Relaxed structures: MoCo8

Films of MoCo8 with (001) faces were cut to different thicknesses. Each has the bulk's composition, and bare surfaces. The in-plane lattice was held at the bulk's, and all atoms relaxed.

The (001) surface of MoCo8 (I4/mmm), 3.5 Å film, spin-polarized, relaxed in PBEsol:
18
Lattice="7.4333 0 0 0 7.4333 0 0 0 14.7486" pbc="T T F"
Co 3.717 1.212 6.603
Co 1.257 1.257 6.584
Co 6.177 1.257 6.584
Co 1.212 3.717 6.603
Mo 3.717 3.717 6.556
Co 6.221 3.717 6.603
Co 1.257 6.177 6.584
Co 3.717 6.221 6.603
Co 6.177 6.177 6.584
Co 2.504 0 8.146
Co 4.929 0 8.146
Co 0 2.504 8.146
Co 0 4.929 8.146
Mo 0 0 8.193
Co 2.46 2.46 8.164
Co 4.973 2.46 8.164
Co 2.46 4.973 8.164
Co 4.973 4.973 8.164

The (001) surface of MoCo8 (I4/mmm), 5.2 Å film, spin-polarized, relaxed in PBEsol:
27
Lattice="7.4333 0 0 0 7.4333 0 0 0 16.4973" pbc="T T F"
Co 1.274 1.274 6.498
Co 6.159 1.274 6.498
Mo 3.717 3.717 6.516
Co 1.274 6.159 6.498
Co 6.159 6.159 6.498
Co 3.717 1.206 6.582
Co 1.206 3.717 6.582
Co 6.227 3.717 6.582
Co 3.717 6.227 6.582
Mo 0 0 8.249
Co 2.49 0 8.249
Co 4.944 0 8.249
Co 0 2.49 8.249
Co 2.476 2.476 8.249
Co 4.957 2.476 8.249
Co 0 4.944 8.249
Co 2.476 4.957 8.249
Co 4.957 4.957 8.249
Co 3.717 1.206 9.915
Co 1.206 3.717 9.915
Co 6.227 3.717 9.915
Co 3.717 6.227 9.915
Co 1.274 1.274 10
Co 6.159 1.274 10
Mo 3.717 3.717 9.981
Co 1.274 6.159 10
Co 6.159 6.159 10

The (001) surface of MoCo8 (I4/mmm), 5.2 Å film, spin-polarized, relaxed in r2SCAN (doubtful):
27
Lattice="7.5635 0 0 0 7.5635 0 0 0 16.4973" pbc="T T F"
Co 1.289 1.289 6.461
Co 6.274 1.289 6.461
Mo 3.782 3.782 6.499
Co 1.289 6.274 6.461
Co 6.274 6.274 6.461
Co 3.782 1.216 6.58
Co 1.216 3.782 6.58
Co 6.347 3.782 6.58
Co 3.782 6.347 6.58
Mo 0 0 8.249
Co 2.505 0 8.249
Co 5.059 0 8.249
Co 0 2.505 8.249
Co 2.514 2.514 8.249
Co 5.049 2.514 8.249
Co 2.514 5.049 8.249
Co 5.049 5.049 8.249
Co 0 5.059 8.249
Co 3.782 1.216 9.918
Co 1.216 3.782 9.918
Co 6.347 3.782 9.918
Co 3.782 6.347 9.918
Co 1.289 1.289 10.036
Co 6.274 1.289 10.036
Mo 3.782 3.782 9.999
Co 1.289 6.274 10.036
Co 6.274 6.274 10.036

The (001) surface of MoCo8 (I4/mmm), 7.0 Å film, spin-polarized, relaxed in PBEsol (doubtful):
36
Lattice="7.4333 0 0 0 7.4333 0 0 0 18.2459" pbc="T T F"
Co 1.273 1.273 6.525
Co 6.161 1.273 6.525
Co 1.273 6.161 6.525
Co 6.161 6.161 6.525
Co 3.717 1.196 6.603
Co 1.196 3.717 6.603
Mo 3.717 3.717 6.57
Co 6.237 3.717 6.603
Co 3.717 6.237 6.603
Mo 0 0 8.235
Co 2.487 0 8.238
Co 4.946 0 8.238
Co 0 2.487 8.238
Co 2.455 2.455 8.204
Co 4.978 2.455 8.204
Co 0 4.946 8.238
Co 2.455 4.978 8.204
Co 4.978 4.978 8.204
Co 3.717 1.23 10.008
Co 1.262 1.262 10.042
Co 6.172 1.262 10.042
Co 1.23 3.717 10.008
Mo 3.717 3.717 10.01
Co 6.204 3.717 10.008
Co 1.262 6.172 10.042
Co 3.717 6.204 10.008
Co 6.172 6.172 10.042
Co 2.521 0 11.643
Co 4.913 0 11.643
Co 0 2.521 11.643
Co 0 4.913 11.643
Mo 0 0 11.676
Co 2.444 2.444 11.721
Co 4.989 2.444 11.721
Co 2.444 4.989 11.721
Co 4.989 4.989 11.721

The (001) surface of MoCo8 (I4/mmm), 7.0 Å film, spin-polarized, relaxed in r2SCAN (doubtful):
36
Lattice="7.5635 0 0 0 7.5635 0 0 0 18.2459" pbc="T T F"
Co 1.28 1.28 6.445
Co 6.283 1.28 6.445
Co 1.28 6.283 6.445
Co 6.283 6.283 6.445
Mo 3.782 3.782 6.524
Co 3.782 1.21 6.555
Co 1.21 3.782 6.555
Co 6.353 3.782 6.555
Co 3.782 6.353 6.555
Mo 0 0 8.222
Co 2.539 0 8.246
Co 5.025 0 8.246
Co 0 2.539 8.246
Co 2.491 2.491 8.193
Co 5.072 2.491 8.193
Co 0 5.025 8.246
Co 2.491 5.072 8.193
Co 5.072 5.072 8.193
Co 3.782 1.243 10
Co 1.243 3.782 10
Mo 3.782 3.782 10.023
Co 6.321 3.782 10
Co 3.782 6.321 10
Co 1.29 1.29 10.053
Co 6.273 1.29 10.053
Co 1.29 6.273 10.053
Co 6.273 6.273 10.053
Mo 0 0 11.722
Co 2.572 0 11.691
Co 4.992 0 11.691
Co 0 2.572 11.691
Co 0 4.992 11.691
Co 2.501 2.501 11.801
Co 5.062 2.501 11.801
Co 2.501 5.062 11.801
Co 5.062 5.062 11.801
